Relaxed structures: ScInN2

In ScInN2, one In atom in 9 (site 2 of 2) was replaced by Zn, Ge or Sn. All runs used one cell of 36 atoms, in which the atoms and the lattice relaxed.

ScInN2 (P-3m1), relaxed in LDA (CP2K):
{"group": "P-3m1", "cell": {"a": 3.211, "c": 15.63}, "sites": [["In", "1b", 0, 0, 0.5], ["In", "2d", "1/3", "2/3", 0.6732], ["N", "2c", 0, 0, 0.2398], ["N", "2d", "1/3", "2/3", 0.4133], ["N", "2d", "1/3", "2/3", 0.919], ["Sc", "1a", 0, 0, 0], ["Sc", "2d", "1/3", "2/3", 0.1623]]}

Zn substituting for In (site 2 of 2) in ScInN2 (P-3m1), 1 in 9, spin-polarized, relaxed in PBE (VASP):
{"group": "P-31m", "cell": {"a": 5.636, "c": 15.914}, "sites": [["In", "2d", "1/3", "2/3", 0.5], ["In", "6k", 0, 0.3319, 0.3297], ["N", "2e", 0, 0, 0.2409], ["N", "4h", "1/3", "2/3", 0.2405], ["N", "6k", 0, 0.3326, 0.5857], ["N", "6k", 0, 0.3333, 0.081], ["Sc", "1a", 0, 0, 0], ["Sc", "2c", "1/3", "2/3", 0], ["Sc", "6k", 0, 0.3338, 0.8365], ["Zn", "1b", 0, 0, 0.5]]}

Ge substituting for In (site 2 of 2) in ScInN2 (P-3m1), 1 in 9, relaxed in PBE (VASP):
{"group": "P-31m", "cell": {"a": 5.632, "c": 15.868}, "sites": [["Ge", "1b", 0, 0, 0.5], ["In", "2d", "1/3", "2/3", 0.5], ["In", "6k", 0, 0.3287, 0.3276], ["N", "2e", 0, 0, 0.2417], ["N", "4h", "1/3", "2/3", 0.2465], ["N", "6k", 0, 0.3067, 0.5786], ["N", "6k", 0, 0.3334, 0.0827], ["Sc", "1a", 0, 0, 0], ["Sc", "2c", "1/3", "2/3", 0], ["Sc", "6k", 0, 0.3318, 0.8385]]}

Sn substituting for In (site 2 of 2) in ScInN2 (P-3m1), 1 in 9, relaxed in PBE (VASP):
{"group": "P-31m", "cell": {"a": 5.654, "c": 15.951}, "sites": [["In", "2d", "1/3", "2/3", 0.5], ["In", "6k", 0, 0.3322, 0.3252], ["N", "2e", 0, 0, 0.2416], ["N", "4h", "1/3", "2/3", 0.2438], ["N", "6k", 0, 0.3226, 0.583], ["N", "6k", 0, 0.3334, 0.0822], ["Sc", "1a", 0, 0, 0], ["Sc", "2c", "1/3", "2/3", 0], ["Sc", "6k", 0, 0.3324, 0.8396], ["Sn", "1b", 0, 0, 0.5]]}

Sn substituting for In (site 2 of 2) in ScInN2 (P-3m1), 1 in 9, relaxed in r2SCAN (VASP):
{"group": "P-31m", "cell": {"a": 5.622, "c": 15.855}, "sites": [["In", "2d", "1/3", "2/3", 0.5], ["In", "6k", 0, 0.3321, 0.3263], ["N", "2e", 0, 0, 0.2435], ["N", "4h", "1/3", "2/3", 0.2458], ["N", "6k", 0, 0.3219, 0.5823], ["N", "6k", 0, 0.3334, 0.0827], ["Sc", "1a", 0, 0, 0], ["Sc", "2c", "1/3", "2/3", 0], ["Sc", "6k", 0, 0.3324, 0.8388], ["Sn", "1b", 0, 0, 0.5]]}

Sn substituting for In (site 2 of 2) in ScInN2 (P-3m1), 1 in 9, relaxed in LDA (CP2K):
{"group": "P-31m", "cell": {"a": 5.555, "c": 15.645}, "sites": [["In", "2d", "1/3", "2/3", 0.5], ["In", "6k", 0, 0.3323, 0.6753], ["N", "2e", 0, 0, 0.2409], ["N", "4h", "1/3", "2/3", 0.2431], ["N", "6k", 0, 0.3218, 0.4169], ["N", "6k", 0, 0.3334, 0.918], ["Sc", "1a", 0, 0, 0], ["Sc", "2c", "1/3", "2/3", 0], ["Sc", "6k", 0, 0.3325, 0.1602], ["Sn", "1b", 0, 0, 0.5]]}
